Relaxed structures: MoBr3

In MoBr3, one Br atom in 24 (site 1 of 4) was replaced by S, Se or I. All runs used one cell of 32 atoms, in which the atoms and the lattice relaxed.

MoBr3 (Pmmn), spin-polarized, relaxed in r2SCAN+rVV10:
{"group": "Pmmn", "origin": 2, "cell": {"a": 6.129, "b": 11.389, "c": 6.584}, "sites": [["Br", "2a", 0.25, 0.25, 0.0793], ["Br", "2b", 0.25, 0.75, 0.5548], ["Br", "4e", 0.25, 0.0874, 0.5923], ["Br", "4e", 0.25, 0.5951, 0.0905], ["Mo", "4f", 0.016, 0.25, 0.7547]]}

S substituting for Br (site 1 of 4) in MoBr3 (Pmmn), 1 in 24, spin-polarized, relaxed in r2SCAN+rVV10:
32
Lattice="-6.1098 0 -6.5789 -6.1002 0 6.571 0 11.3548 0" pbc="T T T"
Br -6.109 0 -6.045
Br -6.138 3.93 -6.009
Br -6.138 7.425 -6.009
Br -6.1 5.677 -2.977
Br -6.101 1.855 -2.689
Br -6.101 9.5 -2.689
Mo -7.526 0 -1.617
Mo -4.681 0 -1.612
Br -9.157 1.764 -0.598
Br -3.053 1.768 -0.589
Br -9.153 5.677 -0.561
Br -9.157 9.591 -0.598
Br -3.053 9.586 -0.589
S -3.02 5.677 -0.323
Br -6.107 0 0.528
Br -6.08 3.923 0.585
Br -6.08 7.432 0.585
Mo -1.731 5.677 1.484
Mo -10.573 5.677 1.586
Mo -7.744 5.677 1.593
Mo -4.439 5.677 1.613
Br -9.166 3.819 2.663
Br -3.013 3.835 2.717
Br -9.166 7.536 2.663
Br -3.013 7.52 2.717
Br -9.149 0 2.923
Br -3.047 0 2.924
Br -6.157 5.677 3.645
Br -6.1 1.857 3.89
Br -6.1 9.498 3.89
Mo -7.521 0 4.962
Mo -4.678 0 4.961

S substituting for Br (site 1 of 4) in MoBr3 (Pmmn), 1 in 24, spin-polarized, relaxed in rVV10:
32
Lattice="-6.14 0 -6.5509 -6.129 0 6.5417 0 11.3491 0" pbc="T T T"
Br -6.143 3.908 -6.008
Br -6.143 7.441 -6.008
Br -6.142 0 -5.947
Br -6.119 5.675 -2.94
Br -6.133 1.906 -2.694
Br -6.133 9.443 -2.694
Mo -7.524 0 -1.599
Mo -4.747 0 -1.595
Br -9.204 1.775 -0.575
Br -3.069 1.779 -0.567
Br -9.197 5.675 -0.625
Br -9.204 9.574 -0.575
Br -3.069 9.57 -0.567
S -3.037 5.675 -0.371
Br -6.137 0 0.599
Br -6.129 3.902 0.554
Br -6.129 7.447 0.554
Mo -1.737 5.675 1.464
Mo -10.584 5.675 1.578
Mo -7.82 5.675 1.582
Mo -4.449 5.675 1.574
Br -9.208 3.771 2.69
Br -3.032 3.783 2.689
Br -9.208 7.578 2.69
Br -3.032 7.566 2.689
Br -9.195 0 2.901
Br -3.062 0 2.903
Br -6.186 5.675 3.64
Br -6.13 1.907 3.853
Br -6.13 9.442 3.853
Mo -7.518 0 4.949
Mo -4.742 0 4.95

Se substituting for Br (site 1 of 4) in MoBr3 (Pmmn), 1 in 24, spin-polarized, relaxed in r2SCAN+rVV10:
32
Lattice="-6.1135 0 -6.5916 -6.1103 0 6.5893 0 11.3588 0" pbc="T T T"
Br -6.111 0 -6.055
Br -6.128 3.929 -6.011
Br -6.128 7.43 -6.011
Br -6.112 5.679 -2.988
Br -6.108 1.854 -2.685
Br -6.108 9.505 -2.685
Mo -7.535 0 -1.612
Mo -4.688 0 -1.607
Br -9.167 1.765 -0.594
Br -3.057 1.767 -0.582
Br -9.167 9.594 -0.594
Br -3.057 9.592 -0.582
Br -9.16 5.679 -0.547
Se -3.027 5.679 -0.477
Br -6.114 0 0.532
Br -6.099 3.919 0.603
Br -6.099 7.44 0.603
Mo -1.727 5.679 1.485
Mo -10.581 5.679 1.6
Mo -7.754 5.679 1.609
Mo -4.451 5.679 1.62
Br -9.175 3.815 2.674
Br -3.017 3.842 2.719
Br -9.175 7.544 2.674
Br -3.017 7.517 2.719
Br -9.163 0 2.947
Br -3.055 0 2.942
Br -6.156 5.679 3.657
Br -6.111 1.856 3.911
Br -6.111 9.502 3.911
Mo -7.532 0 4.984
Mo -4.686 0 4.981

Se substituting for Br (site 1 of 4) in MoBr3 (Pmmn), 1 in 24, spin-polarized, relaxed in rVV10:
32
Lattice="-6.1419 0 -6.5695 -6.1347 0 6.5635 0 11.341 0" pbc="T T T"
Br -6.143 0 -5.962
Br -6.132 3.901 -6.012
Br -6.132 7.44 -6.012
Br -6.126 5.671 -2.955
Br -6.137 1.905 -2.692
Br -6.137 9.436 -2.692
Mo -7.529 0 -1.596
Mo -4.752 0 -1.592
Br -9.209 1.774 -0.573
Br -3.072 1.775 -0.561
Br -9.2 5.671 -0.615
Br -9.209 9.567 -0.573
Br -3.072 9.566 -0.561
Se -3.039 5.671 -0.531
Br -6.142 0 0.603
Br -6.143 3.894 0.573
Br -6.143 7.448 0.573
Mo -1.736 5.671 1.466
Mo -10.586 5.671 1.589
Mo -7.826 5.671 1.595
Mo -4.457 5.671 1.586
Br -9.213 3.759 2.695
Br -3.032 3.783 2.694
Br -9.213 7.582 2.695
Br -3.032 7.558 2.694
Br -9.204 0 2.926
Br -3.067 0 2.926
Br -6.187 5.671 3.653
Br -6.137 1.906 3.876
Br -6.137 9.435 3.876
Mo -7.524 0 4.973
Mo -4.748 0 4.974

I substituting for Br (site 1 of 4) in MoBr3 (Pmmn), 1 in 24, spin-polarized, relaxed in r2SCAN+rVV10:
32
Lattice="-6.1409 0 -6.658 -6.141 0 6.6578 0 11.3846 0" pbc="T T T"
Br -6.137 0 -6.147
Br -6.13 3.921 -6.024
Br -6.13 7.464 -6.024
Br -6.128 5.692 -2.977
Br -6.14 1.849 -2.696
Br -6.14 9.535 -2.696
Mo -7.579 0 -1.628
Mo -4.704 0 -1.624
I -3.071 5.692 -0.686
Br -9.211 1.763 -0.609
Br -3.07 1.756 -0.599
Br -9.211 9.622 -0.609
Br -3.07 9.628 -0.599
Br -9.212 5.692 -0.508
Br -6.144 0 0.511
Br -6.153 3.921 0.634
Br -6.153 7.464 0.634
Mo -10.644 5.692 1.632
Mo -7.78 5.692 1.632
Mo -4.513 5.692 1.641
Mo -1.629 5.692 1.641
Br -9.212 3.815 2.661
Br -3.071 3.851 2.719
Br -3.071 7.534 2.719
Br -9.212 7.57 2.661
Br -9.211 0 2.996
Br -3.07 0 2.991
Br -6.155 5.692 3.681
Br -6.141 1.849 3.961
Br -6.141 9.535 3.961
Mo -7.577 0 5.034
Mo -4.702 0 5.03

I substituting for Br (site 1 of 4) in MoBr3 (Pmmn), 1 in 24, spin-polarized, relaxed in rVV10:
32
Lattice="-6.1443 0 -6.6591 -6.1447 0 6.6591 0 11.3627 0" pbc="T T T"
Br -6.138 0 -6.066
Br -6.138 3.9 -6.048
Br -6.138 7.463 -6.048
Br -6.123 5.681 -2.981
Br -6.142 1.904 -2.712
Br -6.142 9.459 -2.712
Mo -7.534 0 -1.612
Mo -4.756 0 -1.605
I -3.073 5.681 -0.753
Br -9.216 1.772 -0.589
Br -3.072 1.765 -0.572
Br -9.217 5.681 -0.593
Br -9.216 9.591 -0.589
Br -3.072 9.598 -0.572
Br -6.15 0 0.593
Br -6.151 3.9 0.612
Br -6.151 7.463 0.612
Mo -10.604 5.681 1.609
Mo -7.83 5.681 1.609
Mo -4.466 5.681 1.631
Mo -1.679 5.681 1.631
Br -9.217 3.739 2.653
Br -3.072 3.787 2.748
Br -9.217 7.623 2.653
Br -3.072 7.575 2.748
Br -9.217 0 3.004
Br -3.072 0 2.996
Br -6.167 5.681 3.678
Br -6.147 1.904 3.947
Br -6.147 9.459 3.947
Mo -4.755 0 5.047
Mo -7.533 0 5.054
